MoRu2Cu (I4/mmm)

MoRu2Cu was modelled from MoRh2Cu (I4/mmm) by replacing Rh by Ru.

How was it computed?
Our DFT code relaxed the cell in PBEsol, with our DFT code's soft PAW datasets, plane waves to 420 eV, Gaussian smearing of 0.1 eV. A copy was also relaxed with the machine-learned potential MACE-MPA-0.

Computing times, on virtual CPUs of a shared AMD EPYC server
Method | k-points | One run
PBEsol (our DFT code) | 12×12×12 | 38 s on 1 CPU
MACE-MPA-0 | n/a | under 1 s on 1 CPU
One run is the wall time to compute the 4-atom cell from scratch, at fixed geometry with those k-points, plus any analysis of its bands, orbitals and charges, which differs between methods.

The plasma energy is the unscreened one, from the bands' slopes on the Fermi surface, which was sampled on a fine grid of its own, and not on the k-mesh. It is not the plasmon's energy, which is shifted by transitions between bands. Among metals that have been measured, Drude fits to optical data mostly come within 10% of such values for simple and noble metals. They are up to about 40% lower for transition metals and their compounds, and lower still for strongly correlated ones. The mean over directions is a root mean square. The resistivity is only the part that phonons cause in a perfect, ordered crystal, by the Boltzmann equation with harmonic phonons and no thermal expansion. In tests, half of 74 compounds measured 1.1 to 2 times r2SCAN's value, or 1.2 to 2.1 times PBEsol's, in part from their defects. A quarter measured more, carbides often several times as much, and a few about a third less than was computed. With a mean free path under about 3 nm a real metal's resistivity begins to saturate. That is left out, and may be why PBEsol puts titanium's and vanadium's about 25% high. The mean over directions is the inverse of the mean conductivity, and is near a polycrystal's value.

Where are the atoms?
Tetragonal, I4/mmm (No. 139), with a = 3.867 Å, c = 7.182 Å
Cu 2b (0, 0, 1/2)
Mo 2a (0, 0, 0)
Ru 4d (0, 1/2, 1/4)

What does the calculation predict?
Property | PBEsol | MACE-MPA-0
Formation energy (eV/atom) | 0.150 | 0.154
Volume per atom (Å³) | 13.43 | 13.80
Resistivity from phonons at 300 K (mean over directions), in μΩ cm | 24.5 | n/a
Drude plasma energy (mean over directions), in eV | 5.97 | n/a

It has no band gap in PBEsol, and the states at the Fermi level are mainly Ru d. r2SCAN in our DFT code has no result, as it relaxes the crystal to another structure. r2SCAN-L in the program VASP has no result, as it relaxes the crystal to another structure.

What is known of its stability?
At 0 K, PBEsol finds no imaginary vibration in a supercell of 500 atoms. In PBEsol it is unstable against its elements.